Relaxed structures: CrNi7

In CrNi7, one Ni atom in 21 (site 3 of 3) was replaced by Co, Pd or Au. All runs used one cell of 24 atoms, in which the atoms and the lattice relaxed.

CrNi7 (P-6m2), spin-polarized, relaxed in PBEsol:
{"group": "P-6m2", "cell": {"a": 4.913, "c": 3.996}, "sites": [["Cr", "1a", 0, 0, 0], ["Ni", "1d", "1/3", "2/3", 0.5], ["Ni", "3j", 0.001, 0.5005, 0], ["Ni", "3k", 0.3326, 0.1663, 0.5]]}

Co substituting for Ni (site 3 of 3) in CrNi7 (P-6m2), 1 in 21, spin-polarized, relaxed in PBEsol:
24
Lattice="4.9139 -0.0022 3.9939 -2.4589 4.2544 3.9939 -2.4548 -4.2518 3.9936" pbc="T T T"
Ni 0.003 -1.413 1.997
Ni -1.236 -2.129 3.993
Cr -0.004 0.003 3.994
Ni 2.463 -0.003 3.988
Ni -1.227 2.132 3.994
Ni -1.227 -3.543 5.989
Ni -2.454 -1.418 5.991
Ni 0 -1.417 5.992
Ni 2.455 -1.428 5.989
Ni -1.228 0.709 5.994
Ni 1.226 0.705 5.991
Ni 3.686 0.707 5.987
Ni 0.005 2.843 5.992
Ni -1.229 -2.117 7.988
Ni 1.232 -2.128 7.98
Ni -2.454 0 7.995
Cr -0.002 0.002 7.999
Ni 2.454 -0.005 7.987
Ni -1.225 2.123 7.994
Ni 1.226 2.127 7.988
Ni 0.004 -1.411 9.982
Co -1.227 0.709 9.985
Ni 1.225 0.703 9.987
Cr -0.003 0.001 11.97

Pd substituting for Ni (site 3 of 3) in CrNi7 (P-6m2), 1 in 21, spin-polarized, relaxed in PBEsol:
24
Lattice="4.9442 0.0001 4.0234 -2.472 4.2818 4.0234 -2.4723 -4.2821 4.0236" pbc="T T T"
Ni -0.008 -1.428 2.009
Ni -1.23 0.711 2.015
Ni 1.196 0.708 2.024
Ni -1.245 -2.147 4.02
Ni 1.228 -2.11 3.987
Ni -2.459 0.001 4.024
Cr -0.005 0.003 4.023
Ni -1.23 2.129 4.023
Ni 2.441 -0.009 4.06
Cr -2.443 4.262 4.064
Pd 1.235 -3.568 6.035
Ni -2.465 -1.432 6.035
Ni -0.015 -1.39 6.023
Ni 2.492 -1.387 6.043
Ni -3.667 0.712 6.021
Ni -1.231 0.71 6.032
Ni 1.233 0.721 6.038
Ni -0.025 2.818 6.027
Ni 2.494 2.82 6.05
Ni -2.501 -0.02 8.011
Cr 0.032 -0.016 8.007
Ni 1.222 2.149 8.047
Ni -1.235 -2.131 8.05
Ni 1.239 -2.107 8.083

Pd substituting for Ni (site 3 of 3) in CrNi7 (P-6m2), 1 in 21, spin-polarized, relaxed in HSE06 (doubtful):
24
Lattice="5.2042 -0.1215 4.1556 -2.7073 4.4462 4.1556 -2.5789 -4.4669 4.2565" pbc="T T T"
Cr -0.014 0.01 0.032
Ni 0.033 -1.492 2.135
Ni 1.283 0.668 2.093
Ni -1.326 0.761 2.098
Ni 1.314 -2.258 4.179
Ni -1.32 -2.245 4.224
Ni 2.558 -0.104 4.199
Cr -0.07 -0.023 4.189
Ni -1.364 2.211 4.196
Ni 1.229 2.171 4.155
Ni 1.254 0.623 6.244
Ni -0.081 2.814 6.227
Ni 2.495 2.772 6.236
Pd 1.307 -3.796 6.317
Ni 2.672 -1.553 6.307
Ni -2.59 -1.546 6.317
Ni 0.009 -1.54 6.286
Ni -1.376 0.673 6.281
Ni -3.915 0.805 6.298
Ni -2.692 -0.073 8.323
Cr -0.071 -0.088 8.347
Ni 2.552 -0.14 8.338
Ni 1.207 2.123 8.345
Ni 1.288 -2.316 8.468

Au substituting for Ni (site 3 of 3) in CrNi7 (P-6m2), 1 in 21, spin-polarized, relaxed in PBEsol:
24
Lattice="4.9558 -0.0007 4.0478 -2.4785 4.2915 4.0478 -2.4779 -4.2918 4.0485" pbc="T T T"
Ni -0.011 -1.438 2.027
Ni -1.235 0.715 2.034
Ni 1.181 0.711 2.047
Ni -1.249 -2.151 4.047
Ni 1.232 -2.107 3.995
Ni -2.462 0.002 4.049
Cr -0.006 0.003 4.048
Ni -1.233 2.13 4.047
Ni 2.44 -0.014 4.101
Cr -2.434 4.258 4.129
Ni -0.025 -1.379 6.049
Au 1.231 -3.572 6.072
Ni -2.473 -1.434 6.072
Ni 2.508 -1.375 6.085
Ni -3.665 0.716 6.054
Ni -1.237 0.711 6.062
Ni 1.24 0.728 6.069
Ni -0.034 2.806 6.059
Ni 2.503 2.815 6.09
Ni -2.511 -0.023 8.042
Cr 0.051 -0.023 8.015
Ni -1.24 -2.136 8.098
Ni 1.227 2.152 8.096
Ni 1.242 -2.107 8.15
